Relaxed structures from a DFT study of interstitial Li in Si2CN4 (Aea2)

They can include metastable forms and reference structures, such as a clean host or a free molecule. Learned potentials proposed many of the starting structures, and made any amorphous part.

A periodic cell (C24LiN96Si48, atomic moments summing to 0.5 μB), relaxed in r2SCAN:
169
Lattice="0 -13.9259 0 0 0 -14.5487 10.9346 -6.963 -7.2743" pbc="T T T"
N 10.761 -8.129 -21.561
N 10.234 -17.092 -21.078
Si 7.662 -18.081 -19.403
Si 10.381 -16.726 -19.406
Si 8.736 -9.79 -19.405
C 8.204 -6.974 -19.162
N 10.661 -15.077 -19.137
N 8.379 -8.166 -19.118
N 8.032 -5.782 -19.145
N 7.52 -10.756 -18.651
N 10.25 -10.17 -18.656
N 8.881 -17.118 -18.648
Si 8.723 -16.759 -16.972
Si 7.667 -11.115 -16.973
Si 4.932 -9.774 -16.971
Si 10.409 -9.8 -16.984
Si 5.986 -4.147 -16.976
N 8.357 -15.132 -16.702
C 8.2 -13.937 -16.738
N 8.049 -12.741 -16.716
N 5.345 -8.159 -16.721
N 10.808 -8.176 -16.731
C 5.466 -6.961 -16.738
N 5.61 -5.765 -16.706
N 7.505 -17.724 -16.225
N 10.239 -17.126 -16.221
N 6.154 -10.749 -16.228
N 8.899 -10.154 -16.229
N 3.416 -10.101 -16.221
N 4.778 -3.16 -16.239
Si 4.929 -16.714 -14.567
Si 8.734 -9.793 -14.553
C 2.74 -6.902 -14.602
Si 7.648 -18.082 -14.549
Si 10.392 -16.768 -14.545
Si 0.547 -11.079 -14.539
Si 5.984 -11.086 -14.548
Si 3.261 -9.645 -14.542
Si 2.229 -4.182 -14.545
N 5.356 -15.104 -14.301
N 10.769 -15.141 -14.291
C 0.009 -13.9 -14.3
C 5.481 -13.905 -14.318
C 10.931 -13.948 -14.325
N 5.613 -12.709 -14.269
N 8.367 -8.165 -14.297
C 8.187 -6.974 -14.312
N 8.005 -5.783 -14.262
N 0.191 -12.708 -14.25
N 2.971 -8.059 -14.11
N 2.653 -5.727 -14.036
N 6.134 -17.701 -13.808
N 8.876 -17.124 -13.799
N 7.514 -10.755 -13.802
N 2.052 -10.675 -13.805
N 10.255 -10.154 -13.812
N 4.786 -10.103 -13.799
N 0.692 -3.763 -13.82
N 3.405 -3.095 -13.82
Si 0.547 -4.128 -12.159
Si 3.267 -2.716 -12.154
Si 8.711 -16.769 -12.123
Si 7.663 -11.123 -12.128
Si 2.21 -11.022 -12.138
Si 4.95 -9.754 -12.132
Si 10.406 -9.798 -12.13
Li 3.039 -5.81 -12.067
Si 5.958 -4.122 -12.137
C 8.166 -13.952 -11.886
C 2.733 -13.84 -11.874
N 8.012 -12.756 -11.864
N 10.768 -8.17 -11.867
C 10.927 -6.975 -11.892
C 0.013 -6.947 -11.89
C 5.437 -6.934 -11.891
N 5.362 -5.715 -11.877
N 8.313 -15.149 -11.848
N 2.869 -15.041 -11.832
N 2.596 -12.646 -11.845
N 5.417 -8.133 -11.83
N 0.33 -5.78 -11.842
N 7.49 -17.762 -11.389
N 10.23 -17.117 -11.377
N 0.695 -10.685 -11.372
N 6.152 -10.739 -11.375
N 8.891 -10.165 -11.382
N 3.431 -10.066 -11.361
N 2.081 -3.757 -11.414
N 4.776 -3.105 -11.387
Si 7.655 -18.087 -9.703
Si 10.397 -16.751 -9.7
Si 4.936 -16.72 -9.699
Si 0.533 -11.105 -9.711
Si 6 -11.096 -9.699
Si 3.273 -9.778 -9.678
Si 8.74 -9.795 -9.708
N 2.68 -5.767 -9.712
Si 2.218 -4.121 -9.728
C 10.911 -13.931 -9.466
N 0.18 -12.746 -9.495
C 2.773 -6.961 -9.512
C 8.181 -6.981 -9.468
C 0.024 -0.016 -9.502
N 5.296 -15.104 -9.388
N 10.761 -15.127 -9.43
C 5.454 -13.909 -9.438
N 5.607 -12.715 -9.423
N 8.348 -8.173 -9.446
N 8.004 -5.788 -9.433
N 2.888 -8.146 -9.345
N 6.141 -17.709 -8.959
N 8.876 -17.117 -8.96
N 7.518 -10.755 -8.953
N 10.257 -10.128 -8.96
N 0.703 -3.815 -8.967
N 3.421 -3.178 -8.951
N 2.047 -10.745 -8.949
N 4.789 -10.124 -8.939
Si 8.72 -16.749 -7.285
Si 2.199 -11.111 -7.27
Si 7.679 -11.108 -7.276
Si 4.941 -9.784 -7.257
Si 10.412 -9.759 -7.286
Si 0.537 -4.164 -7.281
Si 5.991 -4.144 -7.28
Si 3.261 -2.822 -7.271
N 2.867 -15.13 -7.008
N 8.325 -15.127 -7.029
C 2.719 -13.934 -7.042
C 8.189 -13.93 -7.047
N 2.567 -12.739 -7.019
N 8.05 -12.733 -7.004
N 5.304 -8.158 -6.988
C 5.455 -6.963 -7.034
N 0.166 -5.79 -7.034
N 5.601 -5.766 -7.023
N 7.506 -17.721 -6.531
N 0.683 -10.761 -6.52
N 6.163 -10.753 -6.525
N 3.421 -10.152 -6.521
N 8.895 -10.133 -6.534
N 2.052 -3.809 -6.534
N 4.779 -3.172 -6.53
Si 4.933 -16.747 -4.849
Si 0.527 -11.118 -4.84
Si 6.002 -11.109 -4.848
Si 3.263 -9.792 -4.841
Si 2.204 -4.156 -4.849
N 5.308 -15.123 -4.585
C 5.47 -13.929 -4.616
N 0.147 -12.743 -4.584
N 5.632 -12.735 -4.588
N 2.891 -8.167 -4.588
C 2.735 -6.973 -4.613
N 2.578 -5.779 -4.59
N 6.149 -17.721 -4.107
N 2.042 -10.756 -4.093
N 4.782 -10.147 -4.099
N 0.69 -3.794 -4.106
N 3.415 -3.175 -4.108
Si 2.211 -11.093 -2.406
Si 0.534 -4.157 -2.425
Si 3.251 -2.821 -2.426
N 2.868 -15.12 -2.162
C 2.729 -13.921 -2.183
N 0.1 -5.769 -2.179
N 2.588 -12.723 -2.146
N 0.682 -10.751 -1.674
N 2.054 -3.817 -1.685

A periodic cell (C12LiN48Si24, charge -1), relaxed in r2SCAN:
85
Lattice="10.9346 0 0 5.4673 -6.963 -7.2743 5.4673 6.963 -7.2743" pbc="T T T"
C 16.424 -0.002 -14.301
C 11.638 0 -13.7
C 12.922 -0.024 -12.602
N 13.264 -1.246 -12.201
N 13.448 1.084 -12.167
Li 11.293 -1.402 -11.872
N 19.489 -1.142 -11.753
C 19.181 0.027 -11.835
N 18.896 1.196 -11.838
Si 7.663 -4.114 -9.707
Si 13.184 -4.145 -9.694
Si 10.441 -2.869 -9.705
Si 15.875 -2.746 -9.696
N 10.916 -1.222 -9.683
Si 11.526 2.803 -9.675
Si 16.929 2.918 -9.664
Si 8.777 4.153 -9.693
Si 14.229 4.15 -9.693
C 11.026 -0.026 -9.492
N 16.259 -1.114 -9.389
C 16.371 0.09 -9.443
N 16.491 1.292 -9.427
N 11.147 1.16 -9.326
N 17.09 -3.763 -8.961
N 8.923 -3.17 -8.965
N 11.652 -3.803 -8.934
N 14.362 -3.127 -8.942
N 7.539 3.208 -8.947
N 13.038 3.157 -8.917
N 10.291 3.772 -8.95
N 15.766 3.953 -8.906
Si 6.063 -4.224 -7.266
Si 11.497 -4.148 -7.253
Si 8.788 -2.775 -7.287
Si 14.241 -2.822 -7.255
Si 7.675 2.838 -7.272
Si 10.42 4.136 -7.27
N 8.641 -1.106 -7.157
Si 13.197 2.849 -7.231
Si 15.961 4.341 -7.187
C 8.308 0.048 -7.105
N 5.861 -5.842 -6.998
N 11.145 -5.774 -6.992
N 13.919 -1.174 -6.961
C 13.754 0.024 -6.974
N 8.004 1.206 -7.009
N 10.779 5.77 -7.013
N 13.593 1.221 -6.921
N 5.537 5.799 -6.594
N 13 -3.764 -6.503
N 7.529 -3.614 -6.532
N 15.732 -3.268 -6.52
N 10.286 -3.172 -6.516
N 6.144 3.117 -6.541
N 11.652 3.193 -6.516
N 8.922 3.762 -6.534
N 14.382 3.884 -6.518
Si 7.7 -4.243 -4.919
Si 4.996 -2.898 -4.856
Si 6.035 2.737 -4.872
Si 8.617 4.286 -4.894
Si 13.144 -4.112 -4.825
Si 10.39 -2.794 -4.837
Si 11.415 2.899 -4.835
Si 14.216 4.169 -4.844
N 5.4 -1.264 -4.642
N 10.669 -1.126 -4.61
C 5.524 -0.069 -4.619
C 10.854 0.069 -4.601
N 5.645 1.131 -4.534
N 11.029 1.265 -4.542
N 6.197 -3.852 -4.078
N 11.653 -3.688 -4.073
N 8.914 -3.266 -4.08
N 3.468 -3.193 -4.089
N 7.532 3.139 -4.095
N 12.96 3.25 -4.102
N 4.816 3.746 -4.119
N 10.207 3.934 -4.121
N 8.252 -1.201 -2.254
N 2.98 -1.165 -2.183
C 2.78 0.025 -2.231
C 8.195 0.003 -2.201
N 2.597 1.217 -2.242
N 8.112 1.204 -2.105

A periodic cell (C12LiN48Si24, charge -1), relaxed in r2SCAN:
85
Lattice="10.9346 0 0 5.4673 -6.963 -7.2743 5.4673 6.963 -7.2743" pbc="T T T"
C 10.952 0.001 -14.249
N 13.73 1.25 -12.104
N 19.212 -1.277 -11.881
C 19.068 -0.078 -11.91
C 13.759 0.043 -11.912
N 18.921 1.12 -11.872
N 13.833 -1.151 -11.769
Si 7.688 -4.175 -9.676
Si 13.133 -4.228 -9.67
Si 10.394 -2.785 -9.736
Si 15.88 -2.818 -9.69
Si 11.499 2.816 -9.696
Si 16.879 2.865 -9.667
Si 8.74 4.103 -9.727
N 10.541 -1.121 -9.598
Si 14.103 4.357 -9.611
C 10.862 0.033 -9.537
N 16.256 -1.176 -9.413
C 16.371 0.028 -9.416
N 11.161 1.191 -9.431
N 16.48 1.232 -9.359
N 11.661 -3.587 -8.968
N 8.894 -3.177 -8.957
N 14.383 -3.222 -8.957
N 13.021 3.103 -8.972
N 10.233 3.741 -8.982
N 17.107 -3.793 -8.949
N 7.495 3.204 -8.95
N 15.698 3.905 -8.947
Si 11.514 -4.227 -7.369
N 11.164 5.774 -7.396
N 11.136 -5.854 -7.323
Si 6.024 -4.142 -7.271
Si 14.203 -2.863 -7.289
Si 8.777 -2.781 -7.287
Si 13.128 2.782 -7.291
Si 7.737 2.898 -7.273
Si 15.862 4.16 -7.258
Si 10.534 4.272 -7.34
N 5.774 -5.788 -6.98
N 13.858 -1.228 -7.038
N 8.497 -1.129 -7.028
C 13.649 -0.041 -7.038
C 8.321 0.069 -7.047
N 13.437 1.144 -6.974
N 8.153 1.264 -7.015
N 5.235 5.789 -6.886
Li 9.241 -5.845 -6.842
N 12.986 -3.811 -6.525
N 7.536 -3.725 -6.532
N 10.236 -3.312 -6.52
N 15.723 -3.21 -6.529
N 6.198 3.209 -6.534
N 11.627 3.172 -6.519
N 14.373 3.703 -6.522
N 8.945 3.929 -6.549
Si 13.108 -4.2 -4.861
Si 4.933 -2.857 -4.854
Si 10.406 -2.835 -4.858
Si 6.037 2.803 -4.862
Si 11.46 2.796 -4.856
Si 14.194 4.071 -4.861
Si 7.717 -4.062 -4.837
Si 8.761 4.161 -4.841
N 10.893 -1.217 -4.742
C 10.947 -0.015 -4.667
N 5.659 1.161 -4.66
N 5.28 -1.222 -4.592
C 5.479 -0.031 -4.646
N 11.021 1.186 -4.554
N 6.173 -3.821 -4.116
N 11.602 -3.814 -4.084
N 3.42 -3.251 -4.117
N 8.873 -3.051 -4.063
N 13.002 3.072 -4.091
N 7.556 3.15 -4.112
N 4.786 3.747 -4.12
N 10.286 3.824 -4.103
N 2.88 -1.199 -2.303
C 2.754 -0.013 -2.171
N 7.837 1.159 -1.986
N 8.059 -1.155 -1.862
N 2.641 1.182 -1.944
C 7.484 -0.017 -1.532
C 6.206 -0.047 -0.482

A periodic cell (C12LiN48Si24, charge -1), relaxed in r2SCAN:
85
Lattice="10.9346 0 0 5.4673 -6.963 -7.2743 5.4673 6.963 -7.2743" pbc="T T T"
C 10.96 0.032 -14.278
C 16.323 0.058 -14.327
N 13.772 -1.177 -11.969
N 18.974 1.171 -12.013
C 13.685 0.025 -11.918
C 19.122 -0.008 -11.858
N 13.577 1.225 -11.827
N 19.264 -1.2 -11.611
N 15.745 -3.065 -11.34
Si 7.664 -4.204 -9.681
Si 13.205 -4.058 -9.656
Si 10.414 -2.818 -9.693
Si 11.502 2.838 -9.68
Si 8.745 4.119 -9.696
Si 14.226 4.199 -9.681
Si 15.976 -2.632 -9.637
Si 16.933 2.75 -9.644
Li 7.746 -1.432 -9.517
N 10.661 -1.159 -9.432
C 10.95 0.014 -9.442
N 11.221 1.188 -9.405
N 16.649 -1.17 -9.281
N 16.643 1.166 -9.274
N 17.077 -3.86 -8.956
N 8.888 -3.19 -8.984
N 11.653 -3.732 -8.937
N 14.388 -3.013 -8.937
N 7.511 3.249 -8.944
N 12.992 3.254 -8.923
N 10.259 3.77 -8.942
N 15.72 3.799 -8.93
C 17.069 0.017 -8.849
C 7.395 -0.018 -7.726
N 7.882 -1.23 -7.527
Si 6.004 -4.123 -7.262
Si 11.425 -4.065 -7.263
Si 8.622 -2.677 -7.308
Si 7.647 2.716 -7.298
Si 10.377 4.153 -7.266
Si 15.902 4.167 -7.259
Si 14.21 -2.734 -7.25
N 7.846 1.075 -7.18
Si 13.149 2.903 -7.247
N 10.654 5.828 -7.051
N 11.053 -5.71 -7.01
C 13.703 0.085 -6.982
N 13.539 1.28 -6.978
N 5.341 5.801 -7.041
N 5.637 -5.738 -6.897
N 13.859 -1.11 -6.91
N 7.52 -3.768 -6.508
N 12.958 -3.711 -6.521
N 10.2 -3.054 -6.543
N 15.718 -3.147 -6.514
N 6.163 3.207 -6.492
N 11.639 3.258 -6.496
N 8.9 3.698 -6.504
N 14.36 3.887 -6.499
Si 13.12 -4.121 -4.857
Si 7.701 -4.121 -4.841
Si 4.954 -2.821 -4.838
Si 10.408 -2.782 -4.84
Si 6.031 2.827 -4.833
Si 11.448 2.876 -4.822
Si 8.747 4.152 -4.846
Si 14.212 4.15 -4.812
N 5.32 -1.191 -4.558
C 5.492 0.004 -4.583
C 10.928 0.042 -4.604
N 11.037 1.245 -4.597
N 10.832 -1.162 -4.543
N 5.648 1.2 -4.535
N 6.174 -3.789 -4.086
N 11.603 -3.817 -4.094
N 3.438 -3.211 -4.096
N 8.888 -3.111 -4.087
N 7.538 3.196 -4.063
N 12.994 3.156 -4.083
N 4.804 3.803 -4.093
N 3.014 -1.195 -2.235
N 8.415 -1.115 -2.156
C 2.797 -0.018 -2.201
C 8.278 0.084 -2.141
N 2.598 1.166 -2.108
N 8.144 1.284 -2.061

A periodic cell (C12LiN48Si24, charge -2, atomic moments summing to 0.5 μB), relaxed in r2SCAN:
85
Lattice="10.9346 0 0 5.4673 -6.963 -7.2743 5.4673 6.963 -7.2743" pbc="T T T"
C 10.92 -0.007 -14.372
C 16.398 -0.022 -14.347
C 19.211 0.034 -12.23
N 14.01 -1.166 -11.716
N 19.227 -1.141 -11.679
N 18.818 1.157 -11.73
N 13.755 1.143 -11.575
C 14.342 0.013 -11.253
Li 17.875 -0.154 -10.327
C 15.612 0.051 -10.21
N 16.173 1.198 -9.905
Si 15.852 -2.732 -9.779
N 16.169 -1.09 -9.781
Si 16.799 2.713 -9.789
Si 7.639 -4.151 -9.714
Si 13.154 -4.109 -9.713
Si 10.389 -2.847 -9.692
Si 11.457 2.78 -9.688
Si 8.66 4.067 -9.709
Si 14.184 4.155 -9.716
N 10.724 -1.22 -9.37
C 10.936 -0.033 -9.395
N 11.137 1.154 -9.329
N 11.627 -3.802 -8.958
N 7.437 3.059 -8.977
N 10.194 3.732 -8.958
N 17.095 -3.69 -8.945
N 8.893 -3.26 -8.937
N 14.36 -3.146 -8.947
N 12.951 3.22 -8.944
N 15.687 3.776 -8.95
Si 11.478 -4.157 -7.282
Si 5.996 -4.145 -7.284
Si 8.7 -2.918 -7.257
Si 14.217 -2.806 -7.272
Si 7.633 2.772 -7.279
Si 13.148 2.861 -7.277
Si 10.364 4.113 -7.284
Si 15.869 4.142 -7.284
N 5.51 -5.766 -7.148
N 8.25 -1.282 -7.052
C 13.723 0.035 -7.051
N 13.596 1.235 -7.057
N 10.754 5.748 -7.072
N 11.11 -5.792 -7.039
N 13.849 -1.166 -6.983
C 8.137 -0.078 -7.045
N 8.019 1.127 -6.996
N 5.398 5.751 -7.025
N 7.528 -3.934 -6.494
N 12.995 -3.792 -6.545
N 10.242 -3.202 -6.538
N 15.735 -3.161 -6.512
N 6.114 3.12 -6.529
N 11.611 3.162 -6.542
N 8.843 3.783 -6.538
N 14.339 3.858 -6.522
Si 13.132 -4.185 -4.857
Si 10.374 -2.812 -4.867
Si 11.49 2.788 -4.865
Si 7.755 -4.351 -4.77
Si 4.975 -2.877 -4.822
Si 5.979 2.818 -4.838
Si 8.735 4.213 -4.826
Si 14.172 4.244 -4.831
N 10.606 -1.155 -4.686
C 10.981 -0.015 -4.69
C 5.496 -0.036 -4.57
N 11.366 1.123 -4.647
N 5.623 1.168 -4.556
N 5.372 -1.239 -4.522
N 6.167 -3.901 -4.096
N 11.647 -3.677 -4.126
N 3.435 -3.21 -4.107
N 8.859 -3.124 -4.121
N 7.487 3.206 -4.107
N 12.987 3.193 -4.109
N 10.217 3.612 -4.116
N 4.762 3.796 -4.099
N 2.806 -1.251 -2.176
C 2.629 -0.053 -2.209
C 8.233 0.025 -2.204
N 2.444 1.142 -2.193
N 8.075 1.22 -2.218
N 8.393 -1.169 -2.134

A periodic cell (C12LiN48Si24, charge -2, atomic moments summing to 0.5 μB), relaxed in r2SCAN:
85
Lattice="10.9346 0 0 5.4673 -6.963 -7.2743 5.4673 6.963 -7.2743" pbc="T T T"
C 10.89 0.001 -14.31
C 16.288 0.082 -14.341
N 18.933 1.193 -11.967
N 13.692 -1.154 -11.938
N 19.281 -1.193 -11.881
C 13.626 0.05 -11.906
C 19.096 -0.001 -11.935
N 13.537 1.251 -11.83
N 15.706 -3.011 -11.337
Si 7.608 -4.125 -9.693
Si 13.152 -4.051 -9.676
Si 10.351 -2.813 -9.718
Si 11.43 2.844 -9.706
Si 8.71 4.188 -9.736
Si 14.176 4.177 -9.699
Si 15.977 -2.571 -9.601
Si 16.922 2.697 -9.648
N 10.733 -1.172 -9.515
C 10.9 0.02 -9.507
N 11.082 1.212 -9.44
N 16.745 1.148 -9.217
N 16.654 -1.204 -9.095
N 17.003 -3.903 -8.979
N 11.599 -3.732 -8.953
N 8.85 -3.174 -8.983
N 14.344 -3.03 -8.959
N 12.932 3.231 -8.952
N 7.446 3.404 -8.965
N 10.214 3.803 -8.96
N 15.662 3.757 -8.97
C 17.217 -0.026 -8.736
C 7.424 0.003 -7.751
Si 7.616 2.785 -7.352
Si 5.975 -4.161 -7.29
Si 11.376 -4.046 -7.274
Si 14.181 -2.767 -7.276
Si 8.571 -2.634 -7.337
N 7.94 1.184 -7.257
Si 13.075 2.856 -7.277
Si 15.834 4.131 -7.306
Si 10.328 4.187 -7.283
N 8.057 -1.099 -7.212
N 10.652 5.848 -7.072
N 16.111 5.789 -7.113
N 10.985 -5.684 -7.014
C 13.613 0.034 -6.999
N 13.332 1.207 -7.019
N 5.66 -5.787 -6.899
N 13.855 -1.143 -6.894
N 10.159 -3.037 -6.552
N 7.483 -3.777 -6.544
N 12.915 -3.717 -6.54
N 15.666 -3.221 -6.529
N 6.132 3.251 -6.515
N 11.582 3.276 -6.516
N 8.85 3.766 -6.516
N 14.322 3.772 -6.529
Li 9.139 0.185 -6.224
Si 7.646 -4.104 -4.877
Si 13.067 -4.132 -4.867
Si 4.903 -2.826 -4.875
Si 10.361 -2.798 -4.852
Si 6.004 2.834 -4.868
Si 14.17 4.135 -4.855
Si 8.714 4.194 -4.85
Si 11.391 2.938 -4.831
C 5.473 -0.002 -4.664
N 10.903 1.282 -4.672
N 5.289 -1.194 -4.646
N 10.748 -1.132 -4.56
C 10.879 0.071 -4.598
N 5.654 1.191 -4.605
N 6.125 -3.774 -4.108
N 11.554 -3.8 -4.105
N 3.386 -3.192 -4.127
N 8.833 -3.102 -4.112
N 7.509 3.209 -4.087
N 12.938 3.172 -4.112
N 4.75 3.766 -4.114
N 3.086 -1.105 -2.341
C 2.803 0.058 -2.268
N 8.344 -1.133 -2.172
C 8.206 0.068 -2.165
N 2.552 1.227 -2.151
N 8.072 1.27 -2.107

A periodic cell (C12LiN48Si24, atomic moments summing to 0.5 μB), relaxed in r2SCAN:
85
Lattice="10.9346 0 0 5.4673 -6.963 -7.2743 5.4673 6.963 -7.2743" pbc="T T T"
C 10.931 0.011 -14.291
C 16.456 -0.017 -14.326
C 19.101 0.022 -12.247
N 19.265 -1.199 -11.887
C 13.722 0.067 -11.867
N 13.613 1.268 -11.855
N 13.836 -1.134 -11.823
N 18.921 1.14 -11.66
Si 13.146 -4.15 -9.709
Si 7.694 -4.139 -9.681
Si 10.422 -2.835 -9.694
Si 15.884 -2.808 -9.665
Si 11.474 2.787 -9.689
Si 16.95 2.811 -9.676
Si 8.754 4.145 -9.694
Si 14.2 4.139 -9.646
C 10.966 -0.03 -9.466
N 10.868 -1.231 -9.432
N 16.202 -1.182 -9.355
C 16.387 0.011 -9.387
N 11.084 1.169 -9.43
N 16.547 1.205 -9.336
N 11.633 -3.828 -8.939
N 17.11 -3.783 -8.929
N 8.91 -3.164 -8.928
N 14.37 -3.232 -8.927
N 12.999 3.113 -8.933
N 7.524 3.211 -8.929
N 10.271 3.774 -8.935
N 15.732 3.805 -8.935
Si 11.455 -4.156 -7.251
Si 6.041 -4.137 -7.252
Si 8.762 -2.764 -7.261
Si 13.145 2.738 -7.251
Si 7.707 2.879 -7.257
Si 10.46 4.141 -7.266
Si 15.868 4.146 -7.259
Si 14.191 -2.897 -7.246
N 5.81 -5.8 -6.99
N 10.961 -5.778 -7.021
N 13.794 -1.272 -6.981
N 8.433 -1.122 -7.033
C 13.66 -0.076 -7.002
C 8.269 0.073 -7.023
N 13.526 1.124 -6.96
N 11.078 5.729 -7.038
N 16.022 5.822 -6.999
N 8.112 1.268 -6.946
Li 13.525 5.849 -6.848
N 12.983 -3.882 -6.508
N 7.531 -3.705 -6.497
N 15.713 -3.235 -6.503
N 10.268 -3.148 -6.498
N 11.629 3.12 -6.506
N 6.186 3.241 -6.51
N 14.337 3.773 -6.529
N 8.92 3.885 -6.517
Si 13.143 -4.243 -4.804
Si 7.699 -4.083 -4.827
Si 4.93 -2.837 -4.833
Si 10.433 -2.795 -4.813
Si 6.017 2.829 -4.847
Si 11.469 2.824 -4.813
Si 8.754 4.207 -4.828
Si 14.191 4.176 -4.816
C 5.498 -0.007 -4.655
N 5.305 -1.198 -4.623
N 10.841 -1.177 -4.551
C 10.941 0.023 -4.557
N 5.699 1.183 -4.636
N 11.035 1.224 -4.493
N 6.172 -3.783 -4.082
N 11.618 -3.794 -4.074
N 3.418 -3.188 -4.091
N 8.888 -3.081 -4.064
N 7.531 3.215 -4.098
N 12.994 3.155 -4.085
N 4.783 3.76 -4.09
N 10.269 3.84 -4.081
N 8.044 1.148 -2.29
C 2.788 0.012 -2.167
N 2.973 -1.18 -2.133
C 8.175 -0.034 -2.139
N 2.611 1.203 -2.134
N 8.288 -1.225 -1.88

A periodic cell (C12LiN48Si24, atomic moments summing to 0.5 μB), relaxed in r2SCAN:
85
Lattice="10.9346 0 0 5.4673 -6.963 -7.2743 5.4673 6.963 -7.2743" pbc="T T T"
C 16.372 0.022 -14.371
C 10.976 -0.023 -14.284
C 19.125 -0.076 -12.196
C 13.711 0.013 -11.888
N 13.573 1.21 -11.872
N 13.859 -1.183 -11.836
N 18.889 1.091 -11.738
N 19.207 -1.239 -11.606
Si 7.665 -4.25 -9.726
Si 13.154 -4.105 -9.701
Si 10.388 -2.825 -9.733
Si 15.91 -2.84 -9.707
Si 11.494 2.81 -9.707
Si 16.918 2.789 -9.721
Si 8.718 4.055 -9.725
Si 14.22 4.181 -9.708
Li 7.887 -1.192 -9.625
N 16.531 -1.254 -9.451
C 10.923 -0.004 -9.468
C 16.441 -0.034 -9.476
N 10.586 -1.166 -9.428
N 11.23 1.158 -9.435
N 16.448 1.165 -9.431
N 17.087 -3.867 -8.962
N 11.632 -3.732 -8.964
N 8.855 -3.208 -8.993
N 14.373 -3.11 -8.964
N 12.991 3.228 -8.956
N 10.236 3.728 -8.962
N 15.726 3.781 -8.956
N 7.505 3.089 -8.949
Si 5.997 -4.174 -7.27
Si 11.47 -4.127 -7.293
Si 8.726 -2.845 -7.305
Si 14.198 -2.806 -7.266
N 8.256 -1.198 -7.294
Si 7.67 2.809 -7.26
Si 13.15 2.853 -7.281
Si 15.882 4.136 -7.274
Si 10.4 4.151 -7.299
N 11.034 -5.742 -7.066
C 8.178 -0.003 -7.092
N 10.748 5.789 -7.09
N 13.841 -1.173 -6.993
C 13.681 0.024 -7.039
N 13.526 1.22 -7.029
N 5.411 5.739 -7.02
N 5.639 -5.788 -6.945
N 8.08 1.184 -6.924
N 7.516 -3.782 -6.53
N 12.984 -3.802 -6.541
N 15.723 -3.18 -6.541
N 10.244 -3.144 -6.548
N 6.146 3.13 -6.53
N 11.626 3.203 -6.538
N 8.887 3.794 -6.532
N 14.356 3.829 -6.532
Si 13.14 -4.278 -4.863
Si 7.685 -4.137 -4.852
Si 4.92 -2.853 -4.852
Si 10.421 -2.825 -4.858
Si 11.471 2.808 -4.871
Si 8.742 4.151 -4.852
Si 6 2.791 -4.847
Si 14.176 4.18 -4.841
N 5.273 -1.222 -4.56
N 10.809 -1.205 -4.59
C 5.465 -0.031 -4.59
C 10.923 -0.006 -4.645
N 5.663 1.159 -4.559
N 11.027 1.194 -4.646
N 6.163 -3.802 -4.11
N 11.615 -3.82 -4.119
N 3.416 -3.259 -4.118
N 8.89 -3.144 -4.114
N 12.998 3.088 -4.123
N 7.521 3.183 -4.109
N 4.781 3.763 -4.12
N 10.262 3.786 -4.109
N 2.842 -1.284 -2.192
N 8.423 -1.145 -2.178
C 2.723 -0.088 -2.191
C 8.241 0.047 -2.177
N 2.606 1.114 -2.124
N 8.065 1.24 -2.123

A periodic cell (C12LiN48Si24, charge +1), relaxed in HSE06:
85
Lattice="10.9346 0 0 5.4673 -6.963 -7.2743 5.4673 6.963 -7.2743" pbc="T T T"
C 10.954 0.016 -14.281
C 16.39 0.025 -14.349
N 13.779 -1.1 -11.863
C 19.092 -0.046 -11.89
C 13.692 0.099 -11.9
N 18.932 1.142 -11.908
N 13.606 1.292 -11.884
N 19.244 -1.236 -11.82
Si 7.657 -4.194 -9.71
Si 13.148 -4.108 -9.724
Si 10.396 -2.832 -9.722
Si 15.88 -2.801 -9.695
Si 11.473 2.811 -9.715
Si 16.92 2.809 -9.691
Si 8.721 4.1 -9.703
Si 14.204 4.17 -9.677
N 10.759 -1.201 -9.483
C 10.941 -0.015 -9.511
N 11.123 1.171 -9.49
N 16.265 -1.186 -9.401
C 16.375 0.007 -9.441
N 16.481 1.202 -9.42
N 11.635 -3.79 -8.974
N 17.085 -3.798 -8.959
N 8.89 -3.222 -8.969
N 14.361 -3.178 -8.95
N 12.985 3.185 -8.958
N 10.243 3.762 -8.96
N 15.727 3.822 -8.951
N 7.523 3.102 -8.943
Si 6 -4.129 -7.272
Si 11.461 -4.128 -7.289
Si 8.741 -2.8 -7.314
Si 14.189 -2.81 -7.274
Si 7.676 2.831 -7.255
Si 13.127 2.819 -7.279
Si 10.402 4.173 -7.299
Si 15.864 4.172 -7.269
N 8.399 -1.122 -7.176
N 10.77 5.801 -7.06
N 5.685 -5.764 -6.979
N 11.073 -5.749 -7.043
N 13.808 -1.184 -7.036
C 8.235 0.045 -7.018
C 13.634 0.002 -7.042
N 13.448 1.186 -6.99
N 5.291 5.796 -6.981
N 8.098 1.228 -6.75
N 12.972 -3.787 -6.53
N 7.505 -3.695 -6.527
N 15.703 -3.174 -6.53
N 10.249 -3.141 -6.536
N 6.149 3.187 -6.54
N 11.613 3.21 -6.535
N 8.884 3.84 -6.533
N 14.351 3.778 -6.53
Si 13.128 -4.181 -4.859
Si 7.69 -4.058 -4.856
Si 4.915 -2.82 -4.853
Si 10.429 -2.798 -4.854
Si 5.996 2.822 -4.872
Si 11.426 2.847 -4.869
Si 14.172 4.114 -4.852
Si 8.731 4.263 -4.87
C 10.883 0.039 -4.666
N 10.787 1.253 -4.655
N 5.215 -1.166 -4.599
N 10.87 -1.153 -4.627
C 5.484 -0.001 -4.621
N 5.797 1.163 -4.592
Li 8.6 1.37 -4.63
N 11.62 -3.783 -4.096
N 6.17 -3.741 -4.106
N 3.418 -3.23 -4.101
N 8.893 -3.058 -4.101
N 12.957 3.109 -4.12
N 7.54 3.211 -4.147
N 4.761 3.74 -4.113
N 10.236 3.851 -4.111
N 8.144 1.201 -2.491
N 2.837 -1.245 -2.165
C 2.694 -0.054 -2.198
C 8.239 0.017 -2.25
N 2.54 1.136 -2.185
N 8.356 -1.156 -2.061
